Relaxed structures: SnZnTe2

In SnZnTe2, every Sn atom was replaced by Ge, Cd or Pb. Each began in the structure of SnZnTe2, and the atoms and the lattice relaxed within its symmetry.

SnZnTe2 (I4/mcm), unstable to distortion according to a learned potential, relaxed in PBEsol (VASP):
{"group": "I4/mcm", "cell": {"a": 7.567, "c": 7.286}, "sites": [["Sn", "4b", 0, 0.5, 0.25], ["Te", "8h", 0.2192, 0.2808, 0.5], ["Zn", "4a", 0, 0, 0.25]]}

CdZnTe2 (I4/mcm), unstable to distortion according to a learned potential, relaxed in PBEsol (VASP):
{"group": "I4/mcm", "cell": {"a": 7.361, "c": 7.296}, "sites": [["Cd", "4b", 0, 0.5, 0.25], ["Te", "8h", 0.2099, 0.2901, 0.5], ["Zn", "4a", 0, 0, 0.25]]}

PbZnTe2 (I4/mcm), unstable to distortion according to a learned potential, relaxed in PBEsol (VASP):
{"group": "I4/mcm", "cell": {"a": 7.495, "c": 7.622}, "sites": [["Pb", "4b", 0, 0.5, 0.25], ["Te", "8h", 0.2338, 0.2662, 0.5], ["Zn", "4a", 0, 0, 0.25]]}

GeZnTe2 (I4/mcm), held on the lattice of SnZnTe2, relaxed in PBEsol (VASP):
{"group": "I4/mcm", "cell": {"a": 7.566, "c": 7.286}, "sites": [["Ge", "4b", 0, 0.5, 0.25], ["Te", "8h", 0.1963, 0.3037, 0.5], ["Zn", "4a", 0, 0, 0.25]]}
